Relaxed structures: Ru2FeSn

Biaxial strain was applied to Ru2FeSn in the (001) plane. Positive strain is tensile. The atoms and the rest of the lattice relaxed, so that the only stress is the imposed one.

Ru2FeSn (Fm-3m), -2.4% biaxial strain in the (001) plane, spin-polarized, relaxed in PBEsol (VASP):
{"group": "I4/mmm", "cell": {"a": 4.243, "c": 6.332}, "sites": [["Fe", "2a", 0, 0, 0], ["Ru", "4d", 0, 0.5, 0.25], ["Sn", "2b", 0, 0, 0.5]]}

Ru2FeSn (Fm-3m), -1.2% biaxial strain in the (001) plane, spin-polarized, relaxed in PBEsol (VASP):
{"group": "I4/mmm", "cell": {"a": 4.295, "c": 6.234}, "sites": [["Fe", "2a", 0, 0, 0], ["Ru", "4d", 0, 0.5, 0.25], ["Sn", "2b", 0, 0, 0.5]]}

Ru2FeSn (Fm-3m), +1.2% biaxial strain in the (001) plane, spin-polarized, relaxed in PBEsol (VASP):
{"group": "I4/mmm", "cell": {"a": 4.4, "c": 6.07}, "sites": [["Fe", "2a", 0, 0, 0], ["Ru", "4d", 0, 0.5, 0.25], ["Sn", "2b", 0, 0, 0.5]]}

Ru2FeSn (Fm-3m), +2.4% biaxial strain in the (001) plane, spin-polarized, relaxed in PBEsol (VASP):
{"group": "I4/mmm", "cell": {"a": 4.452, "c": 5.999}, "sites": [["Fe", "2a", 0, 0, 0], ["Ru", "4d", 0, 0.5, 0.25], ["Sn", "2b", 0, 0, 0.5]]}

Ru2FeSn (Fm-3m), +2.4% biaxial strain in the (001) plane, other dimensions held, spin-polarized, relaxed in PBEsol (VASP):
{"group": "I4/mmm", "cell": {"a": 4.452, "c": 6.148}, "sites": [["Fe", "2a", 0, 0, 0], ["Ru", "4d", 0, 0.5, 0.25], ["Sn", "2b", 0, 0, 0.5]]}
